Relaxed structures: InGa2Al3N6

In InGa2Al3N6, every N atom was replaced by P, As or Sb. Each began in the structure of InGa2Al3N6, and the atoms and the lattice relaxed within its symmetry.

InGa2Al3N6 (P3m1), relaxed in r2SCAN (our DFT code):
{"group": "P3m1", "cell": {"a": 3.195, "c": 15.674}, "sites": [["Al", "1b", "1/3", "2/3", 0.0097], ["Al", "1b", "1/3", "2/3", 0.3325], ["Al", "1b", "1/3", "2/3", 0.6554], ["Ga", "1a", 0, 0, 0.1705], ["Ga", "1a", 0, 0, 0.4935], ["In", "1a", 0, 0, 0.8312], ["N", "1a", 0, 0, 0.0458], ["N", "1a", 0, 0, 0.3688], ["N", "1a", 0, 0, 0.6915], ["N", "1b", "1/3", "2/3", 0.2121], ["N", "1b", "1/3", "2/3", 0.535], ["N", "1b", "1/3", "2/3", 0.8906]]}

InGa2Al3N6 (P3m1), relaxed in PBEsol (our DFT code):
{"group": "P3m1", "cell": {"a": 3.197, "c": 15.671}, "sites": [["Al", "1b", "1/3", "2/3", 0.0096], ["Al", "1b", "1/3", "2/3", 0.3326], ["Al", "1b", "1/3", "2/3", 0.6558], ["Ga", "1a", 0, 0, 0.1704], ["Ga", "1a", 0, 0, 0.4936], ["In", "1a", 0, 0, 0.831], ["N", "1a", 0, 0, 0.0457], ["N", "1a", 0, 0, 0.3689], ["N", "1a", 0, 0, 0.6918], ["N", "1b", "1/3", "2/3", 0.2119], ["N", "1b", "1/3", "2/3", 0.535], ["N", "1b", "1/3", "2/3", 0.8902]]}

InGa2Al3N6 (P3m1), relaxed in vdW-DF3-opt2 (Quantum ESPRESSO):
{"group": "P3m1", "cell": {"a": 3.208, "c": 15.768}, "sites": [["Al", "1b", "1/3", "2/3", 0.0093], ["Al", "1b", "1/3", "2/3", 0.3325], ["Al", "1b", "1/3", "2/3", 0.6559], ["Ga", "1a", 0, 0, 0.1701], ["Ga", "1a", 0, 0, 0.4936], ["In", "1a", 0, 0, 0.831], ["N", "1a", 0, 0, 0.0454], ["N", "1a", 0, 0, 0.3688], ["N", "1a", 0, 0, 0.6918], ["N", "1b", "1/3", "2/3", 0.2122], ["N", "1b", "1/3", "2/3", 0.5355], ["N", "1b", "1/3", "2/3", 0.8902]]}

InGa2Al3N6 (P3m1), relaxed in r2SCAN+SOC (our DFT code):
{"group": "P3m1", "cell": {"a": 3.195, "c": 15.673}, "sites": [["Al", "1b", "1/3", "2/3", 0.0097], ["Al", "1b", "1/3", "2/3", 0.3325], ["Al", "1b", "1/3", "2/3", 0.6555], ["Ga", "1a", 0, 0, 0.1704], ["Ga", "1a", 0, 0, 0.4935], ["In", "1a", 0, 0, 0.8312], ["N", "1a", 0, 0, 0.0458], ["N", "1a", 0, 0, 0.3688], ["N", "1a", 0, 0, 0.6915], ["N", "1b", "1/3", "2/3", 0.2121], ["N", "1b", "1/3", "2/3", 0.535], ["N", "1b", "1/3", "2/3", 0.8906]]}

InGa2Al3N6 (P3m1), relaxed in HSE06 (VASP):
{"group": "P3m1", "cell": {"a": 3.193, "c": 15.627}, "sites": [["Al", "1b", "1/3", "2/3", 0.0093], ["Al", "1b", "1/3", "2/3", 0.3324], ["Al", "1b", "1/3", "2/3", 0.6557], ["Ga", "1a", 0, 0, 0.1704], ["Ga", "1a", 0, 0, 0.4938], ["In", "1a", 0, 0, 0.8315], ["N", "1a", 0, 0, 0.0455], ["N", "1a", 0, 0, 0.3688], ["N", "1a", 0, 0, 0.692], ["N", "1b", "1/3", "2/3", 0.2119], ["N", "1b", "1/3", "2/3", 0.5351], ["N", "1b", "1/3", "2/3", 0.8899]]}

InGa2Al3N6 (P3m1), relaxed in HISS+SOC (our DFT code):
{"group": "P3m1", "cell": {"a": 3.178, "c": 15.531}, "sites": [["Al", "1b", "1/3", "2/3", 0.0092], ["Al", "1b", "1/3", "2/3", 0.3324], ["Al", "1b", "1/3", "2/3", 0.6558], ["Ga", "1a", 0, 0, 0.1704], ["Ga", "1a", 0, 0, 0.4939], ["In", "1a", 0, 0, 0.8317], ["N", "1a", 0, 0, 0.0456], ["N", "1a", 0, 0, 0.369], ["N", "1a", 0, 0, 0.6925], ["N", "1b", "1/3", "2/3", 0.2116], ["N", "1b", "1/3", "2/3", 0.5349], ["N", "1b", "1/3", "2/3", 0.8894]]}

InGa2Al3N6 (P3m1), relaxed in optB88-vdW (CP2K):
{"group": "P3m1", "cell": {"a": 3.225, "c": 15.885}, "sites": [["Al", "1b", "1/3", "2/3", 0.0094], ["Al", "1b", "1/3", "2/3", 0.3323], ["Al", "1b", "1/3", "2/3", 0.6556], ["Ga", "1a", 0, 0, 0.1702], ["Ga", "1a", 0, 0, 0.4935], ["In", "1a", 0, 0, 0.8308], ["N", "1a", 0, 0, 0.0451], ["N", "1a", 0, 0, 0.3684], ["N", "1a", 0, 0, 0.6909], ["N", "1b", "1/3", "2/3", 0.2129], ["N", "1b", "1/3", "2/3", 0.5361], ["N", "1b", "1/3", "2/3", 0.8913]]}

InGa2Al3P6 (P3m1), relaxed in PBEsol (our DFT code):
{"group": "P3m1", "cell": {"a": 3.896, "c": 19.275}, "sites": [["Al", "1b", "1/3", "2/3", 0.0058], ["Al", "1b", "1/3", "2/3", 0.3324], ["Al", "1b", "1/3", "2/3", 0.6591], ["Ga", "1a", 0, 0, 0.1685], ["Ga", "1a", 0, 0, 0.4952], ["In", "1a", 0, 0, 0.8305], ["P", "1a", 0, 0, 0.0456], ["P", "1a", 0, 0, 0.3723], ["P", "1a", 0, 0, 0.6989], ["P", "1b", "1/3", "2/3", 0.209], ["P", "1b", "1/3", "2/3", 0.5357], ["P", "1b", "1/3", "2/3", 0.8834]]}

InGa2Al3P6 (P3m1), relaxed in vdW-DF3-opt2 (Quantum ESPRESSO):
{"group": "P3m1", "cell": {"a": 3.911, "c": 19.387}, "sites": [["Al", "1b", "1/3", "2/3", 0.0058], ["Al", "1b", "1/3", "2/3", 0.3323], ["Al", "1b", "1/3", "2/3", 0.6591], ["Ga", "1a", 0, 0, 0.1683], ["Ga", "1a", 0, 0, 0.4951], ["In", "1a", 0, 0, 0.8304], ["P", "1a", 0, 0, 0.0454], ["P", "1a", 0, 0, 0.3722], ["P", "1a", 0, 0, 0.6986], ["P", "1b", "1/3", "2/3", 0.2093], ["P", "1b", "1/3", "2/3", 0.5361], ["P", "1b", "1/3", "2/3", 0.8838]]}

InGa2Al3P6 (P3m1), relaxed in HSE06 (VASP):
{"group": "P3m1", "cell": {"a": 3.904, "c": 19.299}, "sites": [["Al", "1b", "1/3", "2/3", 0.0057], ["Al", "1b", "1/3", "2/3", 0.3323], ["Al", "1b", "1/3", "2/3", 0.6592], ["Ga", "1a", 0, 0, 0.1684], ["Ga", "1a", 0, 0, 0.4953], ["In", "1a", 0, 0, 0.8308], ["P", "1a", 0, 0, 0.0453], ["P", "1a", 0, 0, 0.3721], ["P", "1a", 0, 0, 0.6988], ["P", "1b", "1/3", "2/3", 0.2092], ["P", "1b", "1/3", "2/3", 0.536], ["P", "1b", "1/3", "2/3", 0.8834]]}

InGa2Al3P6 (P3m1), relaxed in HISS+SOC (our DFT code):
{"group": "P3m1", "cell": {"a": 3.888, "c": 19.237}, "sites": [["Al", "1b", "1/3", "2/3", 0.0056], ["Al", "1b", "1/3", "2/3", 0.3323], ["Al", "1b", "1/3", "2/3", 0.6592], ["Ga", "1a", 0, 0, 0.1683], ["Ga", "1a", 0, 0, 0.4953], ["In", "1a", 0, 0, 0.8308], ["P", "1a", 0, 0, 0.0454], ["P", "1a", 0, 0, 0.3724], ["P", "1a", 0, 0, 0.6992], ["P", "1b", "1/3", "2/3", 0.2089], ["P", "1b", "1/3", "2/3", 0.5358], ["P", "1b", "1/3", "2/3", 0.8831]]}

InGa2Al3P6 (P3m1), relaxed in optB88-vdW (CP2K):
{"group": "P3m1", "cell": {"a": 3.936, "c": 19.508}, "sites": [["Al", "1b", "1/3", "2/3", 0.006], ["Al", "1b", "1/3", "2/3", 0.3324], ["Al", "1b", "1/3", "2/3", 0.6588], ["Ga", "1a", 0, 0, 0.1687], ["Ga", "1a", 0, 0, 0.4948], ["In", "1a", 0, 0, 0.8303], ["P", "1a", 0, 0, 0.0452], ["P", "1a", 0, 0, 0.3715], ["P", "1a", 0, 0, 0.6978], ["P", "1b", "1/3", "2/3", 0.2101], ["P", "1b", "1/3", "2/3", 0.5363], ["P", "1b", "1/3", "2/3", 0.8844]]}

InGa2Al3As6 (P3m1), relaxed in r2SCAN (our DFT code):
{"group": "P3m1", "cell": {"a": 4.049, "c": 20.051}, "sites": [["Al", "1b", "1/3", "2/3", 0.0054], ["Al", "1b", "1/3", "2/3", 0.3324], ["Al", "1b", "1/3", "2/3", 0.6595], ["As", "1a", 0, 0, 0.0451], ["As", "1a", 0, 0, 0.3722], ["As", "1a", 0, 0, 0.6992], ["As", "1b", "1/3", "2/3", 0.2091], ["As", "1b", "1/3", "2/3", 0.5363], ["As", "1b", "1/3", "2/3", 0.8832], ["Ga", "1a", 0, 0, 0.1681], ["Ga", "1a", 0, 0, 0.4952], ["In", "1a", 0, 0, 0.8307]]}

InGa2Al3As6 (P3m1), relaxed in PBEsol (our DFT code):
{"group": "P3m1", "cell": {"a": 4.044, "c": 20.007}, "sites": [["Al", "1b", "1/3", "2/3", 0.0054], ["Al", "1b", "1/3", "2/3", 0.3324], ["Al", "1b", "1/3", "2/3", 0.6596], ["As", "1a", 0, 0, 0.0451], ["As", "1a", 0, 0, 0.3723], ["As", "1a", 0, 0, 0.6993], ["As", "1b", "1/3", "2/3", 0.209], ["As", "1b", "1/3", "2/3", 0.5362], ["As", "1b", "1/3", "2/3", 0.8829], ["Ga", "1a", 0, 0, 0.1681], ["Ga", "1a", 0, 0, 0.4954], ["In", "1a", 0, 0, 0.8306]]}

InGa2Al3As6 (P3m1), relaxed in vdW-DF3-opt2 (Quantum ESPRESSO):
{"group": "P3m1", "cell": {"a": 4.071, "c": 20.173}, "sites": [["Al", "1b", "1/3", "2/3", 0.0054], ["Al", "1b", "1/3", "2/3", 0.3324], ["Al", "1b", "1/3", "2/3", 0.6596], ["As", "1a", 0, 0, 0.0449], ["As", "1a", 0, 0, 0.3721], ["As", "1a", 0, 0, 0.6991], ["As", "1b", "1/3", "2/3", 0.2093], ["As", "1b", "1/3", "2/3", 0.5365], ["As", "1b", "1/3", "2/3", 0.8832], ["Ga", "1a", 0, 0, 0.1681], ["Ga", "1a", 0, 0, 0.4952], ["In", "1a", 0, 0, 0.8305]]}

InGa2Al3As6 (P3m1), relaxed in HSE06 (VASP):
{"group": "P3m1", "cell": {"a": 4.051, "c": 20.023}, "sites": [["Al", "1b", "1/3", "2/3", 0.0052], ["Al", "1b", "1/3", "2/3", 0.3324], ["Al", "1b", "1/3", "2/3", 0.6597], ["As", "1a", 0, 0, 0.0448], ["As", "1a", 0, 0, 0.3722], ["As", "1a", 0, 0, 0.6994], ["As", "1b", "1/3", "2/3", 0.2091], ["As", "1b", "1/3", "2/3", 0.5364], ["As", "1b", "1/3", "2/3", 0.8828], ["Ga", "1a", 0, 0, 0.1681], ["Ga", "1a", 0, 0, 0.4955], ["In", "1a", 0, 0, 0.8309]]}

InGa2Al3As6 (P3m1), relaxed in HISS+SOC (our DFT code):
{"group": "P3m1", "cell": {"a": 4.032, "c": 19.951}, "sites": [["Al", "1b", "1/3", "2/3", 0.0052], ["Al", "1b", "1/3", "2/3", 0.3324], ["Al", "1b", "1/3", "2/3", 0.6598], ["As", "1a", 0, 0, 0.045], ["As", "1a", 0, 0, 0.3724], ["As", "1a", 0, 0, 0.6996], ["As", "1b", "1/3", "2/3", 0.2089], ["As", "1b", "1/3", "2/3", 0.5362], ["As", "1b", "1/3", "2/3", 0.8826], ["Ga", "1a", 0, 0, 0.168], ["Ga", "1a", 0, 0, 0.4954], ["In", "1a", 0, 0, 0.8308]]}

InGa2Al3As6 (P3m1), relaxed in optB88-vdW (CP2K):
{"group": "P3m1", "cell": {"a": 4.107, "c": 20.346}, "sites": [["Al", "1b", "1/3", "2/3", 0.0053], ["Al", "1b", "1/3", "2/3", 0.3325], ["Al", "1b", "1/3", "2/3", 0.6594], ["As", "1a", 0, 0, 0.0446], ["As", "1a", 0, 0, 0.3717], ["As", "1a", 0, 0, 0.6984], ["As", "1b", "1/3", "2/3", 0.21], ["As", "1b", "1/3", "2/3", 0.5368], ["As", "1b", "1/3", "2/3", 0.8834], ["Ga", "1a", 0, 0, 0.1686], ["Ga", "1a", 0, 0, 0.4954], ["In", "1a", 0, 0, 0.8303]]}

InGa2Al3Sb6 (P3m1), relaxed in PBEsol (our DFT code):
{"group": "P3m1", "cell": {"a": 4.372, "c": 21.627}, "sites": [["Al", "1b", "1/3", "2/3", 0.0048], ["Al", "1b", "1/3", "2/3", 0.3324], ["Al", "1b", "1/3", "2/3", 0.6599], ["Ga", "1a", 0, 0, 0.1683], ["Ga", "1a", 0, 0, 0.4959], ["In", "1a", 0, 0, 0.8303], ["Sb", "1a", 0, 0, 0.0452], ["Sb", "1a", 0, 0, 0.3729], ["Sb", "1a", 0, 0, 0.7004], ["Sb", "1b", "1/3", "2/3", 0.2085], ["Sb", "1b", "1/3", "2/3", 0.5361], ["Sb", "1b", "1/3", "2/3", 0.8816]]}

InGa2Al3Sb6 (P3m1), relaxed in vdW-DF3-opt2 (Quantum ESPRESSO):
{"group": "P3m1", "cell": {"a": 4.394, "c": 21.783}, "sites": [["Al", "1b", "1/3", "2/3", 0.0048], ["Al", "1b", "1/3", "2/3", 0.3324], ["Al", "1b", "1/3", "2/3", 0.6599], ["Ga", "1a", 0, 0, 0.1682], ["Ga", "1a", 0, 0, 0.4958], ["In", "1a", 0, 0, 0.8302], ["Sb", "1a", 0, 0, 0.0451], ["Sb", "1a", 0, 0, 0.3728], ["Sb", "1a", 0, 0, 0.7003], ["Sb", "1b", "1/3", "2/3", 0.2088], ["Sb", "1b", "1/3", "2/3", 0.5364], ["Sb", "1b", "1/3", "2/3", 0.8819]]}

InGa2Al3Sb6 (P3m1), relaxed in r2SCAN+SOC (our DFT code):
{"group": "P3m1", "cell": {"a": 4.385, "c": 21.731}, "sites": [["Al", "1b", "1/3", "2/3", 0.0045], ["Al", "1b", "1/3", "2/3", 0.3323], ["Al", "1b", "1/3", "2/3", 0.6602], ["Ga", "1a", 0, 0, 0.1678], ["Ga", "1a", 0, 0, 0.4958], ["In", "1a", 0, 0, 0.8307], ["Sb", "1a", 0, 0, 0.0449], ["Sb", "1a", 0, 0, 0.3729], ["Sb", "1a", 0, 0, 0.7006], ["Sb", "1b", "1/3", "2/3", 0.2086], ["Sb", "1b", "1/3", "2/3", 0.5365], ["Sb", "1b", "1/3", "2/3", 0.8816]]}

InGa2Al3Sb6 (P3m1), relaxed in HSE06 (VASP):
{"group": "P3m1", "cell": {"a": 4.384, "c": 21.689}, "sites": [["Al", "1b", "1/3", "2/3", 0.0043], ["Al", "1b", "1/3", "2/3", 0.3323], ["Al", "1b", "1/3", "2/3", 0.6604], ["Ga", "1a", 0, 0, 0.1678], ["Ga", "1a", 0, 0, 0.4959], ["In", "1a", 0, 0, 0.8309], ["Sb", "1a", 0, 0, 0.0447], ["Sb", "1a", 0, 0, 0.3728], ["Sb", "1a", 0, 0, 0.7007], ["Sb", "1b", "1/3", "2/3", 0.2085], ["Sb", "1b", "1/3", "2/3", 0.5366], ["Sb", "1b", "1/3", "2/3", 0.8813]]}

InGa2Al3Sb6 (P3m1), relaxed in HISS+SOC (our DFT code):
{"group": "P3m1", "cell": {"a": 4.361, "c": 21.594}, "sites": [["Al", "1b", "1/3", "2/3", 0.0043], ["Al", "1b", "1/3", "2/3", 0.3323], ["Al", "1b", "1/3", "2/3", 0.6604], ["Ga", "1a", 0, 0, 0.1678], ["Ga", "1a", 0, 0, 0.4959], ["In", "1a", 0, 0, 0.8308], ["Sb", "1a", 0, 0, 0.0449], ["Sb", "1a", 0, 0, 0.373], ["Sb", "1a", 0, 0, 0.7009], ["Sb", "1b", "1/3", "2/3", 0.2083], ["Sb", "1b", "1/3", "2/3", 0.5364], ["Sb", "1b", "1/3", "2/3", 0.8811]]}

InGa2Al3Sb6 (P3m1), relaxed in optB88-vdW (CP2K):
{"group": "P3m1", "cell": {"a": 4.443, "c": 22.037}, "sites": [["Al", "1b", "1/3", "2/3", 0.0047], ["Al", "1b", "1/3", "2/3", 0.3324], ["Al", "1b", "1/3", "2/3", 0.6597], ["Ga", "1a", 0, 0, 0.1686], ["Ga", "1a", 0, 0, 0.4959], ["In", "1a", 0, 0, 0.83], ["Sb", "1a", 0, 0, 0.0448], ["Sb", "1a", 0, 0, 0.3724], ["Sb", "1a", 0, 0, 0.6996], ["Sb", "1b", "1/3", "2/3", 0.2094], ["Sb", "1b", "1/3", "2/3", 0.5368], ["Sb", "1b", "1/3", "2/3", 0.882]]}
